Relaxed structures: Sr2BiTaO6

In Sr2BiTaO6, every Sr atom was replaced by Ca, Ba or Pb. Each began in the structure of Sr2BiTaO6, and the atoms and the lattice relaxed within its symmetry.

Ca2BiTaO6 (P4/mmm), held on the lattice of Sr2BiTaO6, relaxed in PBE (VASP):
{"group": "P4/mmm", "cell": {"a": 4.277, "c": 8.563}, "sites": [["Bi", "1b", 0, 0, 0.5], ["Ca", "2h", 0.5, 0.5, 0.2609], ["O", "2e", 0, 0.5, 0.5], ["O", "2f", 0, 0.5, 0], ["O", "2g", 0, 0, 0.2259], ["Ta", "1a", 0, 0, 0]]}
